Relaxed structures: Li3Fe3NbO8

A uniaxial stress strained Li3Fe3NbO8 along [0001]. Positive strain is tensile. Indices refer to the conventional cell of the ordered crystal (R-3m). On the cubic axes of the simpler crystal in which Li and Fe aren't told apart, [0001] is of the type <111>. The atoms and the rest of the lattice relaxed, so that the only stress is the imposed one.

Li3Fe3NbO8 (R-3m), spin-polarized, unstable to distortion according to a learned potential, relaxed in PBE (VASP):
{"group": "R-3m", "cell": {"a": 6.03, "c": 14.911}, "sites": [["Fe", "9e", 0, 0.5, 0], ["Li", "9d", 0, 0.5, 0.5], ["Nb", "3a", 0, 0, 0], ["O", "6c", 0, 0, 0.2581], ["O", "18h", 0.0174, 0.5087, 0.7419]]}

Li3Fe3NbO8 (R-3m), -1.5% uniaxial strain along [0001], spin-polarized, relaxed in PBE (VASP):
{"group": "R-3m", "cell": {"a": 6.042, "c": 14.687}, "sites": [["Fe", "9e", 0, 0.5, 0], ["Li", "9d", 0, 0.5, 0.5], ["Nb", "3a", 0, 0, 0], ["O", "6c", 0, 0, 0.2579], ["O", "18h", 0.0176, 0.5088, 0.7426]]}

Li3Fe3NbO8 (R-3m), -0.75% uniaxial strain along [0001], spin-polarized, relaxed in PBE (VASP):
{"group": "R-3m", "cell": {"a": 6.036, "c": 14.799}, "sites": [["Fe", "9e", 0, 0.5, 0], ["Li", "9d", 0, 0.5, 0.5], ["Nb", "3a", 0, 0, 0], ["O", "6c", 0, 0, 0.258], ["O", "18h", 0.0175, 0.5088, 0.7422]]}

Li3Fe3NbO8 (R-3m), +0.75% uniaxial strain along [0001], spin-polarized, relaxed in PBE (VASP):
{"group": "R-3m", "cell": {"a": 6.025, "c": 15.023}, "sites": [["Fe", "9e", 0, 0.5, 0], ["Li", "9d", 0, 0.5, 0.5], ["Nb", "3a", 0, 0, 0], ["O", "6c", 0, 0, 0.2582], ["O", "18h", 0.0174, 0.5087, 0.7415]]}

Li3Fe3NbO8 (R-3m), +1.5% uniaxial strain along [0001], spin-polarized, relaxed in PBE (VASP):
{"group": "R-3m", "cell": {"a": 6.02, "c": 15.135}, "sites": [["Fe", "9e", 0, 0.5, 0], ["Li", "9d", 0, 0.5, 0.5], ["Nb", "3a", 0, 0, 0], ["O", "6c", 0, 0, 0.2583], ["O", "18h", 0.0173, 0.5087, 0.7411]]}

Li3Fe3NbO8 (R-3m), +1.5% uniaxial strain along [0001], other dimensions held, spin-polarized, relaxed in PBE (VASP):
{"group": "R-3m", "cell": {"a": 6.03, "c": 15.135}, "sites": [["Fe", "9e", 0, 0.5, 0], ["Li", "9d", 0, 0.5, 0.5], ["Nb", "3a", 0, 0, 0], ["O", "6c", 0, 0, 0.2586], ["O", "18h", 0.0175, 0.5088, 0.741]]}
